Relaxed structures: CoNiSi

In CoNiSi, every Co atom was replaced by Ru, Pd or Ir. Each began in the structure of CoNiSi, and the atoms and the lattice relaxed within its symmetry.

CoNiSi (F-43m), spin-polarized, relaxed in PBE (ABINIT):
{"group": "F-43m", "cell": {"a": 5.374}, "sites": [["Co", "4c", 0.25, 0.25, 0.25], ["Ni", "4a", 0, 0, 0], ["Si", "4d", 0.25, 0.25, 0.75]]}

RuNiSi (F-43m), held on the lattice of CoNiSi, spin-polarized, relaxed in PBEsol (VASP):
{"group": "F-43m", "cell": {"a": 5.29}, "sites": [["Ni", "4a", 0, 0, 0], ["Ru", "4c", 0.25, 0.25, 0.25], ["Si", "4d", 0.25, 0.25, 0.75]]}

RuNiSi (F-43m), held on the lattice of CoNiSi, spin-polarized, relaxed in PBE (ABINIT):
{"group": "F-43m", "cell": {"a": 5.374}, "sites": [["Ni", "4a", 0, 0, 0], ["Ru", "4c", 0.25, 0.25, 0.25], ["Si", "4d", 0.25, 0.25, 0.75]]}
